Relaxed structures: Li2CaMgBr6

In Li2CaMgBr6, a fraction x of the Li atoms was replaced by Na. Every composition used one cell of 10 atoms with 2 of these sites, and the atoms and the lattice relaxed.

Li2CaMgBr6 (R3), relaxed in HSE06 (VASP):
{"group": "R3", "cell": {"a": 6.906, "c": 19.047}, "sites": [["Br", "9b", 0.0108, 0.3383, 0.7635], ["Br", "9b", 0.0181, 0.7054, 0.6024], ["Ca", "3a", 0, 0, 0.1953], ["Li", "3a", 0, 0, 0.0035], ["Li", "3a", 0, 0, 0.5], ["Mg", "3a", 0, 0, 0.6917]]}

Li2CaMgBr6 (R3), relaxed in r2SCAN (VASP):
{"group": "R3", "cell": {"a": 6.879, "c": 19.018}, "sites": [["Br", "9b", 0.0089, 0.3377, 0.7636], ["Br", "9b", 0.0186, 0.6479, 0.269], ["Ca", "3a", 0, 0, 0.1949], ["Li", "3a", 0, 0, 0.0039], ["Li", "3a", 0, 0, 0.5], ["Mg", "3a", 0, 0, 0.6915]]}

NaLiCaMgBr6 (R3), relaxed in PBEsol (VASP):
{"group": "R3", "cell": {"a": 7.025, "c": 18.94}, "sites": [["Br", "9b", 0.0123, 0.7131, 0.3991], ["Br", "9b", 0.0129, 0.337, 0.9005], ["Ca", "3a", 0, 0, 0.8083], ["Li", "3a", 0, 0, 0.4966], ["Mg", "3a", 0, 0, 0.3064], ["Na", "3a", 0, 0, 0.0017]]}

NaLiCaMgBr6 (R3), relaxed in r2SCAN (VASP):
{"group": "R3", "cell": {"a": 7.049, "c": 19.154}, "sites": [["Br", "9b", 0.0046, 0.3467, 0.4323], ["Br", "9b", 0.0428, 0.6755, 0.2679], ["Ca", "3a", 0, 0, 0.1918], ["Li", "3a", 0, 0, 0.503], ["Mg", "3a", 0, 0, 0.6928], ["Na", "3a", 0, 0, 0.9998]]}

Na2CaMgBr6 (R3), relaxed in PBEsol (VASP):
{"group": "R3", "cell": {"a": 7.2, "c": 19.064}, "sites": [["Br", "9b", 0.0241, 0.7171, 0.395], ["Br", "9b", 0.0424, 0.3358, 0.9001], ["Ca", "3a", 0, 0, 0.8058], ["Mg", "3a", 0, 0, 0.3079], ["Na", "3a", 0, 0, 0.0049], ["Na", "3a", 0, 0, 0.5079]]}

Na2CaMgBr6 (R3), relaxed in r2SCAN (VASP):
{"group": "R3", "cell": {"a": 7.202, "c": 19.303}, "sites": [["Br", "9b", 0.0034, 0.3713, 0.4323], ["Br", "9b", 0.0463, 0.6863, 0.2713], ["Ca", "3a", 0, 0, 0.1935], ["Mg", "3a", 0, 0, 0.6916], ["Na", "3a", 0, 0, 0.4948], ["Na", "3a", 0, 0, 0.9972]]}
